Relaxed structures: HfO3

Biaxial strain was applied to HfO3 in the (010) plane. Positive strain is tensile. The atoms and the rest of the lattice relaxed, so that the only stress is the imposed one.

HfO3 (Cmcm), unstable to distortion according to a learned potential, relaxed in LDA (GPAW):
{"group": "Cmcm", "cell": {"a": 3.959, "b": 14.316, "c": 3.191}, "sites": [["Hf", "4c", 0, 0.1701, 0.75], ["O", "4c", 0, 0.2724, 0.25], ["O", "8g", 0.1866, 0.0889, 0.25]]}

HfO3 (Cmcm), -1% biaxial strain in the (010) plane, relaxed in r2SCAN+D3(BJ) (VASP):
{"group": "Cmcm", "cell": {"a": 3.955, "b": 14.516, "c": 3.176}, "sites": [["Hf", "4c", 0, 0.1698, 0.75], ["O", "4c", 0, 0.2719, 0.25], ["O", "8g", 0.1904, 0.0893, 0.25]]}

HfO3 (Cmcm), -1% biaxial strain in the (010) plane, relaxed in rev-vdW-DF2 (VASP):
{"group": "Cmcm", "cell": {"a": 3.977, "b": 14.635, "c": 3.187}, "sites": [["Hf", "4c", 0, 0.1702, 0.75], ["O", "4c", 0, 0.272, 0.25], ["O", "8g", 0.1911, 0.0894, 0.25]]}

HfO3 (Cmcm), -0.5% biaxial strain in the (010) plane, relaxed in r2SCAN+D3(BJ) (VASP):
{"group": "Cmcm", "cell": {"a": 3.975, "b": 14.46, "c": 3.192}, "sites": [["Hf", "4c", 0, 0.1699, 0.25], ["O", "4c", 0, 0.2721, 0.75], ["O", "8g", 0.1894, 0.0894, 0.75]]}

HfO3 (Cmcm), -0.5% biaxial strain in the (010) plane, relaxed in rev-vdW-DF2 (VASP):
{"group": "Cmcm", "cell": {"a": 3.997, "b": 14.575, "c": 3.203}, "sites": [["Hf", "4c", 0, 0.1702, 0.25], ["O", "4c", 0, 0.2722, 0.75], ["O", "8g", 0.1901, 0.0895, 0.75]]}

HfO3 (Cmcm), +0.5% biaxial strain in the (010) plane, relaxed in r2SCAN+D3(BJ) (VASP):
{"group": "Cmcm", "cell": {"a": 4.015, "b": 14.336, "c": 3.224}, "sites": [["Hf", "4c", 0, 0.1699, 0.25], ["O", "4c", 0, 0.2725, 0.75], ["O", "8g", 0.1874, 0.0895, 0.75]]}

HfO3 (Cmcm), +0.5% biaxial strain in the (010) plane, relaxed in rev-vdW-DF2 (VASP):
{"group": "Cmcm", "cell": {"a": 4.037, "b": 14.459, "c": 3.235}, "sites": [["Hf", "4c", 0, 0.1703, 0.75], ["O", "4c", 0, 0.2726, 0.25], ["O", "8g", 0.1881, 0.0897, 0.25]]}

HfO3 (Cmcm), +1% biaxial strain in the (010) plane, relaxed in r2SCAN+D3(BJ) (VASP):
{"group": "Cmcm", "cell": {"a": 4.035, "b": 14.275, "c": 3.24}, "sites": [["Hf", "4c", 0, 0.1699, 0.75], ["O", "4c", 0, 0.2727, 0.25], ["O", "8g", 0.1864, 0.0896, 0.25]]}

HfO3 (Cmcm), +1% biaxial strain in the (010) plane, relaxed in rev-vdW-DF2 (VASP):
{"group": "Cmcm", "cell": {"a": 4.058, "b": 14.399, "c": 3.251}, "sites": [["Hf", "4c", 0, 0.1704, 0.75], ["O", "4c", 0, 0.2728, 0.25], ["O", "8g", 0.1871, 0.0898, 0.25]]}

HfO3 (Cmcm), +1% biaxial strain in the (010) plane, relaxed in LDA (GPAW):
{"group": "Cmcm", "cell": {"a": 3.999, "b": 14.181, "c": 3.223}, "sites": [["Hf", "4c", 0, 0.1702, 0.75], ["O", "4c", 0, 0.2729, 0.25], ["O", "8g", 0.1846, 0.089, 0.25]]}

HfO3 (Cmcm), +1% biaxial strain in the (010) plane, other dimensions held, relaxed in r2SCAN+D3(BJ) (VASP):
{"group": "Cmcm", "cell": {"a": 4.035, "b": 14.398, "c": 3.24}, "sites": [["Hf", "4c", 0, 0.1705, 0.75], ["O", "4c", 0, 0.2725, 0.25], ["O", "8g", 0.1864, 0.0907, 0.25]]}

HfO3 (Cmcm), +1% biaxial strain in the (010) plane, other dimensions held, relaxed in rev-vdW-DF2 (VASP):
{"group": "Cmcm", "cell": {"a": 4.058, "b": 14.518, "c": 3.251}, "sites": [["Hf", "4c", 0, 0.1709, 0.75], ["O", "4c", 0, 0.2725, 0.25], ["O", "8g", 0.1871, 0.0909, 0.25]]}
